Relaxed structures: BaPd2P4

In BaPd2P4, every Ba atom was replaced by Ca or Sr. Each began in the structure of BaPd2P4, and the atoms and the lattice relaxed within its symmetry.

BaPd2P4 (I4/mmm), relaxed in WC (GPAW):
{"group": "I4/mmm", "cell": {"a": 6.819, "c": 5.917}, "sites": [["Ba", "2a", 0, 0, 0], ["P", "8j", 0, 0.2278, 0.5], ["Pd", "4d", 0, 0.5, 0.25]]}

CaPd2P4 (I4/mmm), relaxed in PBEsol (our DFT code):
{"group": "I4/mmm", "cell": {"a": 6.931, "c": 5.415}, "sites": [["Ca", "2a", 0, 0, 0], ["P", "8j", 0, 0.2211, 0.5], ["Pd", "4d", 0, 0.5, 0.25]]}

CaPd2P4 (I4/mmm), relaxed in WC (GPAW):
{"group": "I4/mmm", "cell": {"a": 6.95, "c": 5.438}, "sites": [["Ca", "2a", 0, 0, 0], ["P", "8j", 0, 0.221, 0.5], ["Pd", "4d", 0, 0.5, 0.25]]}

CaPd2P4 (I4/mmm), relaxed in r2SCAN-L (VASP):
{"group": "I4/mmm", "cell": {"a": 7.021, "c": 5.455}, "sites": [["Ca", "2a", 0, 0, 0], ["P", "8j", 0, 0.2183, 0.5], ["Pd", "4d", 0, 0.5, 0.25]]}

CaPd2P4 (I4/mmm), relaxed in HSE06 (our DFT code):
{"group": "I4/mmm", "cell": {"a": 6.96, "c": 5.455}, "sites": [["Ca", "2a", 0, 0, 0], ["P", "8j", 0, 0.2191, 0.5], ["Pd", "4d", 0, 0.5, 0.25]]}

SrPd2P4 (I4/mmm), relaxed in WC (GPAW):
{"group": "I4/mmm", "cell": {"a": 6.899, "c": 5.633}, "sites": [["P", "8j", 0, 0.2235, 0.5], ["Pd", "4d", 0, 0.5, 0.25], ["Sr", "2a", 0, 0, 0]]}

SrPd2P4 (I4/mmm), relaxed in r2SCAN-L (VASP):
{"group": "I4/mmm", "cell": {"a": 6.97, "c": 5.672}, "sites": [["P", "8j", 0, 0.2207, 0.5], ["Pd", "4d", 0, 0.5, 0.25], ["Sr", "2a", 0, 0, 0]]}

CaPd2P4 (I4/mmm), held on the lattice of BaPd2P4, relaxed in r2SCAN (our DFT code):
{"group": "I4/mmm", "cell": {"a": 6.844, "c": 5.963}, "sites": [["Ca", "2a", 0, 0, 0], ["P", "8j", 0, 0.226, 0.5], ["Pd", "4d", 0, 0.5, 0.25]]}

CaPd2P4 (I4/mmm), held on the lattice of BaPd2P4, relaxed in PBEsol (our DFT code):
{"group": "I4/mmm", "cell": {"a": 6.805, "c": 5.875}, "sites": [["Ca", "2a", 0, 0, 0], ["P", "8j", 0, 0.227, 0.5], ["Pd", "4d", 0, 0.5, 0.25]]}

CaPd2P4 (I4/mmm), held on the lattice of BaPd2P4, relaxed in WC (GPAW):
{"group": "I4/mmm", "cell": {"a": 6.819, "c": 5.917}, "sites": [["Ca", "2a", 0, 0, 0], ["P", "8j", 0, 0.2272, 0.5], ["Pd", "4d", 0, 0.5, 0.25]]}

CaPd2P4 (I4/mmm), held on the lattice of BaPd2P4, relaxed in r2SCAN-L (VASP):
{"group": "I4/mmm", "cell": {"a": 6.889, "c": 5.962}, "sites": [["Ca", "2a", 0, 0, 0], ["P", "8j", 0, 0.224, 0.5], ["Pd", "4d", 0, 0.5, 0.25]]}

CaPd2P4 (I4/mmm), held on the lattice of BaPd2P4, relaxed in HSE06 (our DFT code):
{"group": "I4/mmm", "cell": {"a": 6.864, "c": 5.892}, "sites": [["Ca", "2a", 0, 0, 0], ["P", "8j", 0, 0.2234, 0.5], ["Pd", "4d", 0, 0.5, 0.25]]}
